Relaxed structures: Cd3HgZn3S7

In Cd3HgZn3S7, every S atom was replaced by Se or Te. Each began in the structure of Cd3HgZn3S7, and the atoms and the lattice relaxed within its symmetry.

Cd3HgZn3S7 (R3m), relaxed in LDA (CP2K):
{"group": "R3m", "cell": {"a": 3.934, "c": 68.575}, "sites": [["Cd", "3a", 0, 0, 0.1462], ["Cd", "3a", 0, 0, 0.5736], ["Cd", "3a", 0, 0, 0.711], ["Hg", "3a", 0, 0, 0.429], ["S", "3a", 0, 0, 0.03], ["S", "3a", 0, 0, 0.1827], ["S", "3a", 0, 0, 0.3202], ["S", "3a", 0, 0, 0.4651], ["S", "3a", 0, 0, 0.6101], ["S", "3a", 0, 0, 0.7473], ["S", "3a", 0, 0, 0.8926], ["Zn", "3a", 0, 0, 0.2866], ["Zn", "3a", 0, 0, 0.8591], ["Zn", "3a", 0, 0, 0.9966]]}

Cd3HgZn3Se7 (R3m), relaxed in r2SCAN (our DFT code):
{"group": "R3m", "cell": {"a": 4.186, "c": 72.627}, "sites": [["Cd", "3a", 0, 0, 0.1459], ["Cd", "3a", 0, 0, 0.5733], ["Cd", "3a", 0, 0, 0.7112], ["Hg", "3a", 0, 0, 0.4289], ["Se", "3a", 0, 0, 0.0306], ["Se", "3a", 0, 0, 0.1823], ["Se", "3a", 0, 0, 0.3203], ["Se", "3a", 0, 0, 0.4652], ["Se", "3a", 0, 0, 0.6097], ["Se", "3a", 0, 0, 0.7475], ["Se", "3a", 0, 0, 0.8927], ["Zn", "3a", 0, 0, 0.2865], ["Zn", "3a", 0, 0, 0.859], ["Zn", "3a", 0, 0, 0.997]]}

Cd3HgZn3Se7 (R3m), relaxed in PBEsol (our DFT code):
{"group": "R3m", "cell": {"a": 4.158, "c": 72.018}, "sites": [["Cd", "3a", 0, 0, 0.2887], ["Cd", "3a", 0, 0, 0.4268], ["Cd", "3a", 0, 0, 0.8542], ["Hg", "3a", 0, 0, 0.5712], ["Se", "3a", 0, 0, 0.1073], ["Se", "3a", 0, 0, 0.2524], ["Se", "3a", 0, 0, 0.3903], ["Se", "3a", 0, 0, 0.5348], ["Se", "3a", 0, 0, 0.6797], ["Se", "3a", 0, 0, 0.8177], ["Se", "3a", 0, 0, 0.9692], ["Zn", "3a", 0, 0, 0.003], ["Zn", "3a", 0, 0, 0.1411], ["Zn", "3a", 0, 0, 0.7136]]}

Cd3HgZn3Se7 (R3m), relaxed in LDA (CP2K):
{"group": "R3m", "cell": {"a": 4.124, "c": 71.527}, "sites": [["Cd", "3a", 0, 0, 0.1459], ["Cd", "3a", 0, 0, 0.5733], ["Cd", "3a", 0, 0, 0.7113], ["Hg", "3a", 0, 0, 0.4289], ["Se", "3a", 0, 0, 0.0306], ["Se", "3a", 0, 0, 0.1824], ["Se", "3a", 0, 0, 0.3203], ["Se", "3a", 0, 0, 0.4652], ["Se", "3a", 0, 0, 0.6098], ["Se", "3a", 0, 0, 0.7476], ["Se", "3a", 0, 0, 0.8927], ["Zn", "3a", 0, 0, 0.2864], ["Zn", "3a", 0, 0, 0.8589], ["Zn", "3a", 0, 0, 0.9969]]}

Cd3HgZn3Te7 (R3m), relaxed in PBEsol (our DFT code):
{"group": "R3m", "cell": {"a": 4.457, "c": 76.845}, "sites": [["Cd", "3a", 0, 0, 0.2882], ["Cd", "3a", 0, 0, 0.427], ["Cd", "3a", 0, 0, 0.8548], ["Hg", "3a", 0, 0, 0.5714], ["Te", "3a", 0, 0, 0.1073], ["Te", "3a", 0, 0, 0.2518], ["Te", "3a", 0, 0, 0.3906], ["Te", "3a", 0, 0, 0.535], ["Te", "3a", 0, 0, 0.6794], ["Te", "3a", 0, 0, 0.8183], ["Te", "3a", 0, 0, 0.9684], ["Zn", "3a", 0, 0, 0.0026], ["Zn", "3a", 0, 0, 0.1415], ["Zn", "3a", 0, 0, 0.7137]]}

Cd3HgZn3Se7 (R3m), held on the lattice of Cd3HgZn3S7, relaxed in r2SCAN (our DFT code):
{"group": "R3m", "cell": {"a": 3.994, "c": 69.555}, "sites": [["Cd", "3a", 0, 0, 0.1466], ["Cd", "3a", 0, 0, 0.5738], ["Cd", "3a", 0, 0, 0.711], ["Hg", "3a", 0, 0, 0.4293], ["Se", "3a", 0, 0, 0.0299], ["Se", "3a", 0, 0, 0.1829], ["Se", "3a", 0, 0, 0.3201], ["Se", "3a", 0, 0, 0.4654], ["Se", "3a", 0, 0, 0.6101], ["Se", "3a", 0, 0, 0.7471], ["Se", "3a", 0, 0, 0.8926], ["Zn", "3a", 0, 0, 0.2862], ["Zn", "3a", 0, 0, 0.8589], ["Zn", "3a", 0, 0, 0.9961]]}

Cd3HgZn3Se7 (R3m), held on the lattice of Cd3HgZn3S7, relaxed in PBEsol (our DFT code):
{"group": "R3m", "cell": {"a": 3.965, "c": 68.921}, "sites": [["Cd", "3a", 0, 0, 0.1466], ["Cd", "3a", 0, 0, 0.5738], ["Cd", "3a", 0, 0, 0.711], ["Hg", "3a", 0, 0, 0.4293], ["Se", "3a", 0, 0, 0.0299], ["Se", "3a", 0, 0, 0.183], ["Se", "3a", 0, 0, 0.3201], ["Se", "3a", 0, 0, 0.4655], ["Se", "3a", 0, 0, 0.6101], ["Se", "3a", 0, 0, 0.7471], ["Se", "3a", 0, 0, 0.8927], ["Zn", "3a", 0, 0, 0.2861], ["Zn", "3a", 0, 0, 0.8588], ["Zn", "3a", 0, 0, 0.9961]]}
